Computed properties of Lu3Sc3Se4S4 (P-1)

Lu3Sc3Se4S4 was built from Sc3Se2S2 (C2/m) by replacing 50% of the Sc by Lu in an ordered pattern.

How was it computed?
r2SCAN: meta-GGA DFT (VASP), gave the structure
PBEsol: plane-wave DFT (VASP), relaxed for itself
MACE-MPA-0: machine-learned potential, relaxed for itself

Computing times, on virtual CPUs of a shared Intel Xeon server
Method | k-points | One run
r2SCAN (VASP) | 6×6×5 | 6.7 min on 16 CPUs
PBEsol (VASP) | 6×6×5 | 3.1 min on 16 CPUs
MS1 (VASP) | 6×6×5 | 6.4 min on 16 CPUs
MACE-MPA-0 | n/a | under 1 s on 1 CPU
One run is the wall time to compute the 14-atom cell from scratch, at fixed geometry with those k-points, plus any analysis of its bands, orbitals and charges, which differs between methods.

The formation energy's elemental references include the S8 molecule. The density of states is a broadened average over interpolated bands, and can be 20% or more from the value at the Fermi level itself.

Where are the atoms?
The crystal is triclinic (P-1). Its primitive cell in extended XYZ format, in Å:
14
Lattice="6.2821 1.9002 0.001 -0.0033 7.6118 0.0029 -1.1038 3.8089 6.6245" pbc="T T T"
S 4.541 7.609 0.71
S 4.569 3.804 0.753
S 0.634 5.711 5.918
S 0.606 9.517 5.876
Lu 0 0 0
Lu 2.241 7.623 4.964
Lu 2.934 5.698 1.664
Sc -0.002 3.806 0.001
Sc 2.236 3.796 4.958
Sc 2.939 9.525 1.671
Se 1.143 7.653 2.474
Se 1.133 3.762 2.472
Se 4.032 5.668 4.154
Se 4.042 9.559 4.156

What does the calculation predict?
Formation energy (eV/atom): r2SCAN gives −2.135, PBEsol gives −1.907, MACE-MPA-0 gives −1.890
Volume per atom (Å³): r2SCAN gives 22.62, PBEsol gives 21.64, MACE-MPA-0 gives 22.82
Bulk modulus (GPa): MACE-MPA-0 gives 51
Density of states within 0.4 eV of E_F (states/eV per atom): r2SCAN gives 0.28, PBEsol gives 0.27

It has no band gap in r2SCAN, and the states at the Fermi level are mainly Sc d.

What is known of its stability?
At 0 K, MACE-MPA-0 finds no imaginary vibration in a supercell of 28 atoms. Its r2SCAN energy of mixing from Sc3Se2S2 and Lu3Se2S2 in the C2/m structure is +4 meV/atom.